Ba2Ir4In3Ga (P-4m2)

This crystal was modelled from Ba2Pt4In3Ga (P-4m2) by replacing Pt by Ir.

The geometry is from PBEsol (VASP, 520 eV cutoff) under symmetry constraints. Values from the machine-learned potential PET-OMat-S, r2SCAN (GPAW) and TM (VASP) follow a separate relaxation.

Computing times, on virtual CPUs of a shared Intel Xeon server
Method | k-points | One run
PBEsol (VASP) | 7×7×3 | not given
r2SCAN (GPAW) | 7×7×3 | 6.9 min on 8 CPUs
TM (VASP) | 7×7×3 | not given
PET-OMat-S | n/a | under 1 s on 1 CPU
One run is the wall time to compute the 10-atom cell from scratch, at fixed geometry with those k-points, plus any analysis of its bands, orbitals and charges, which differs between methods.

A machine-learned potential finds that this structure, once disturbed, distorts and gains at least 26 meV per atom. TM is Tao and Mo's meta-GGA, which comes from an expansion of the density matrix. The density of states is a broadened average over interpolated bands, and can be 20% or more from the value at the Fermi level itself.

data_Ba2Ir4In3Ga
_symmetry_space_group_name_H-M 'P-4m2'
_symmetry_Int_Tables_number 115
_cell_length_a 4.569
_cell_length_b 4.569
_cell_length_c 10.666
_cell_angle_alpha 90
_cell_angle_beta 90
_cell_angle_gamma 90
loop_
_atom_site_label
_atom_site_fract_x
_atom_site_fract_y
_atom_site_fract_z
Ga1 0 0 0.5
In1 0.5 0.5 0.5
In2 0.5 0 0.1288
Ba1 0 0.5 0.239
Ir1 0 0 0
Ir2 0.5 0.5 0
Ir3 0.5 0 0.3811

Formation energy (eV/atom): PBEsol gives −0.215, PET-OMat-S gives −0.227, r2SCAN gives −0.335, TM gives −0.174
Volume per atom (Å³): PBEsol gives 22.26, PET-OMat-S gives 23.49, r2SCAN gives 22.85, TM gives 22.36
Density of states at E_F (states/eV per atom): PBEsol gives 0.47, r2SCAN gives 0.44, TM gives 0.47

It has no band gap in PBEsol.

At 0 K, PET-OMat-S finds a vibration that is very soft or unstable.